ScAu2AgGa2 (P-3m1)

This crystal was built from YAu2AgGa2 (P-3m1) by replacing Y by Sc.

Method
Structure relaxed by r2SCAN in our DFT code. Relaxed separately: PBEsol (our DFT code).

Computing times, on virtual CPUs of a shared AMD EPYC server
Method | k-points | One run
r2SCAN (our DFT code) | 10×10×6 | 47 s on 1 CPU
PBEsol (our DFT code) | 10×10×6 | 33 s on 1 CPU
TM (VASP) | 10×10×6 | not given
r2SCAN+D3(BJ)+SOC (our DFT code) | 10×10×6 | 75 s on 2 CPUs
HSE06 (our DFT code) | 8×8×5 | 57 s on 4 CPUs
One run is the wall time to compute the 6-atom cell from scratch, at fixed geometry with those k-points, plus any analysis of its bands, orbitals and charges, which differs between methods.

The plasma energy is the unscreened one, from the bands' slopes on the Fermi surface, which was sampled on a fine grid of its own, and not on the k-mesh. It is not the plasmon's energy, which is shifted by transitions between bands. Among metals that have been measured, Drude fits to optical data mostly come within 10% of such values for simple and noble metals. They are up to about 40% lower for transition metals and their compounds, and lower still for strongly correlated ones. The mean over directions is a root mean square. Spin-orbit coupling can matter with Au: in tests on metals with 5d elements, it lowered the plasma energy by 5% typically and 17% at most. The product ρλ of resistivity and mean free path follows from the Fermi surface alone, which was sampled on a fine grid of its own, and not on the k-mesh. It assumes one mean free path λ for all electrons, and gives neither ρ nor λ by itself. The smaller it is, the less resistivity a thin film's or wire's surfaces add. As a guide to real films it is rough: among metals that have been measured, fits to resistivity against thickness match it for some, and are larger for most, at times tenfold. The mean over directions is a harmonic one. Spin-orbit coupling can matter with Au: in tests on W and Pt, it raised ρλ by 10 to 25%.

Structure
Trigonal, P-3m1 (No. 164), with a = 4.453 Å, c = 6.174 Å
Ga 2d (2/3, 1/3, 0.261)
Sc 1a (0, 0, 0)
Ag 1b (0, 0, 1/2)
Au 2d (1/3, 2/3, 0.243)

Properties
Method | Formation energy (eV/atom) | Volume per atom (Å³) | Drude plasma energy (mean over directions), in eV | Resistivity times mean free path, ρλ (mean over directions), in 10⁻¹⁶ Ω m²
r2SCAN | −0.470 | 17.67 | 5.82 | 10.6
PBEsol | −0.484 | 17.18 | 5.65 | 10.6

It has no band gap in r2SCAN. It has none in HSE06 either.

Stability
At 0 K, PBEsol finds an imaginary vibration in a supercell of 192 atoms, which may only come from too few k-points.